NaInSnF6 (P312)

NaInSnF6 was modelled from NaInTiF6 (P312) by replacing Ti by Sn.

The geometry is from r2SCAN (our DFT code, 500 eV cutoff) under symmetry constraints. Single-point runs followed with G0W0@HSE06 (VASP). Values from PBEsol (our DFT code) follow a separate relaxation.

Computing times, on virtual CPUs of a shared Intel Xeon server
Method | k-points | One run
r2SCAN (our DFT code) | 5×5×5 | 81 s on 1 CPU
PBEsol (our DFT code) | 5×5×5 | 52 s on 1 CPU
r2SCAN+SOC (our DFT code) | 5×5×5 | 2.2 min on 1 CPU
MS-B86bl (VASP) | 5×5×5 | not given
HSE06 (our DFT code) | 3×3×3 | 1.7 min on 1 CPU
HISS (our DFT code) | 3×3×3 | 1.9 min on 1 CPU
G0W0@HSE06 (VASP) | 2×2×2 | not given
QSGW (VASP) | 2×2×2 | not given
G0W0+BSE (VASP) | 4×4×4 | not given
One run is the wall time to compute the 9-atom cell from scratch, at fixed geometry with those k-points, plus any analysis of its bands, orbitals and charges, which differs between methods. Semilocal runs correct the energies, forces and stresses of HSE06 (our DFT code) and HISS (our DFT code) for a coarse k-mesh, and a single run's time leaves them out. The time of a method with +BSE in its name includes its semilocal bands and screening, but not the run whose gap it borrows.

The G0W0@HSE06 k-mesh misses a band edge, which was reached by a step of 0.20 eV along the r2SCAN bands.

The crystal is trigonal (P312). Its primitive cell in POSCAR format:
NaInSnF6
1.0
5.8003 0 0
-2.9002 5.0232 0
0 0 5.5737
F Na Sn In
6 1 1 1
Direct
0.3746 0.0604 0.8011
0.9396 0.3142 0.8011
0.6858 0.6254 0.8011
0.9396 0.6254 0.1989
0.6858 0.0604 0.1989
0.3746 0.3142 0.1989
0 0 0
0.6667 0.3333 0
0.3333 0.6667 0.5

Property | r2SCAN | G0W0@HSE06 | PBEsol
Band gap (eV) | 3.32 | 6.60 | 2.78
Formation energy (eV/atom) | −2.619 | n/a | −2.410
Volume per atom (Å³) | 18.04 | n/a | 18.05
Mean static permittivity | 9.4 | n/a | 9.4
Bulk modulus (GPa) | n/a | n/a | 23
Harmonic-mean electron mass (m_e) | 0.640 | n/a | 0.658

In r2SCAN the gap is indirect; the valence edge is mainly In s and F p. QSGW tends to overestimate gaps. The self-consistent QSGW in the program VASP gives a band gap of 7.10 eV. MS-B86bl in the program VASP disagrees on the volume per atom, giving 19.84 Å³. LDA in the program VASP disagrees on the volume per atom, giving 16.37 Å³. Excitons were added by the Bethe-Salpeter equation (G0W0+BSE, in VASP), on PBEsol bands moved rigidly to the gap of G0W0@HSE06. The equation's k-mesh and limited bands can put its refractive index 5% off, or 10% near the absorption edge. Too narrow a borrowed gap puts the excitons too low by as much, and an index too high. In G0W0+BSE, the mean refractive index at 589 nm is 1.57.

At 0 K, r2SCAN finds no imaginary vibration at the zone centre.